Relaxed structures: TaVO5

One point defect at a time was put into TaVO5: O vacancy (site 5 of 5); Ta vacancy; V-on-Ta antisite. The perfect cell has 28 atoms. Its lattice was held, and the atoms relaxed.

TaVO5 (Pmc21), relaxed in PBEsol:
{"group": "Pmc2_1", "cell": {"a": 3.417, "b": 5.426, "c": 11.78}, "sites": [["O", "2a", 0, 0.0048, 0.6227], ["O", "2a", 0, 0.4535, 0.887], ["O", "2b", 0.5, 0.1419, 0.2641], ["O", "2b", 0.5, 0.2276, 0.4997], ["O", "2b", 0.5, 0.3512, 0.7212], ["Ta", "2b", 0.5, 0.3988, 0.3619], ["V", "2b", 0.5, 0.1008, 0.6433]]}

A neutral O vacancy (site 5 of 5) in TaVO5 (Pmc21), 28-atom cell, spin-polarized, relaxed in PBEsol:
27
Lattice="3.417 5.4255 0 3.417 -5.4255 0 -3.417 0 -11.7805" pbc="T T T"
O -1.709 -1.045 -11.681
O 0.081 -2.831 -10.671
O -0.081 2.594 -10.671
Ta 1.709 3.238 -10.233
Ta 1.709 -2.52 -9.786
O 1.709 -0.911 -8.985
O -1.709 -0.989 -8.913
O 1.709 1.711 -8.646
O 1.709 -3.752 -8.459
V 1.709 0.451 -7.556
V -1.709 0.251 -7.404
O 0.028 -0.14 -7.188
O 3.389 -0.14 -7.188
O 1.709 -4.047 -5.917
O 1.709 1.29 -5.881
O 3.449 -2.322 -4.629
O 3.385 3.103 -4.629
Ta 1.709 -3.047 -4.399
Ta 1.709 2.23 -4.271
O 5.126 0.897 -3.298
O 1.709 0.897 -3.001
O 1.709 3.593 -2.694
O 1.709 -1.801 -2.584
V 5.126 -0.317 -2.02
V 1.709 -0.458 -1.646
O -0.17 -0.063 -1.29
O 3.587 -0.063 -1.29

A neutral Ta vacancy in TaVO5 (Pmc21), 28-atom cell, spin-polarized, relaxed in PBEsol:
27
Lattice="3.417 5.4255 0 3.417 -5.4255 0 -3.417 0 -11.7805" pbc="T T T"
O -1.709 -0.982 -11.698
O 1.709 -1.01 -11.638
O -0.089 -2.406 -11.025
O 0.089 3.019 -11.025
Ta 1.709 3.263 -10.058
O 1.709 1.708 -8.949
O -1.709 -0.837 -8.792
O 1.709 -0.944 -8.693
O 1.709 -3.605 -8.497
V 1.709 0.387 -7.791
V -1.709 0.568 -7.553
O 0.032 0.098 -7.216
O 3.385 0.098 -7.216
O 1.709 1.292 -5.921
O 1.709 -4.155 -5.82
O 3.423 -2.517 -4.44
O 3.412 2.909 -4.44
Ta 1.709 2.069 -4.28
Ta 1.709 -3.322 -4.18
O 1.709 0.598 -3.158
O 5.126 0.643 -3.09
O 1.709 -2.029 -2.459
O 1.709 3.344 -2.443
V 1.709 -0.57 -1.724
V 5.126 -0.645 -1.668
O -0.01 -0.119 -1.389
O 3.427 -0.119 -1.389

A neutral V-on-Ta antisite in TaVO5 (Pmc21), 28-atom cell, relaxed in PBEsol:
28
Lattice="3.417 5.4255 0 3.417 -5.4255 0 -3.417 0 -11.7805" pbc="T T T"
O 1.709 -1.184 -11.752
O 0.116 -2.801 -10.352
O -0.116 2.625 -10.352
V 1.709 -1.999 -10.256
Ta 1.709 3.25 -10.106
O 1.709 -0.804 -9.13
O -1.709 -0.736 -9.045
O 1.709 1.869 -8.568
O 1.709 -3.544 -8.362
V -1.709 0.508 -7.562
V 1.709 0.55 -7.563
O 0.048 -0.04 -7.359
O 3.369 -0.04 -7.359
O 1.709 1.297 -5.928
O 1.709 -4.324 -5.823
O 3.405 -2.48 -4.576
O 3.429 2.945 -4.576
Ta 1.709 -3.291 -4.274
Ta 1.709 2.171 -4.255
O 1.709 0.766 -3.129
O 5.126 0.777 -3.067
O 1.709 -1.911 -2.636
O 1.709 3.528 -2.616
V 1.709 -0.596 -1.661
V 5.126 -0.524 -1.71
O 0.005 -0.042 -1.434
O 3.412 -0.042 -1.434
O 1.709 -1.356 -0.041
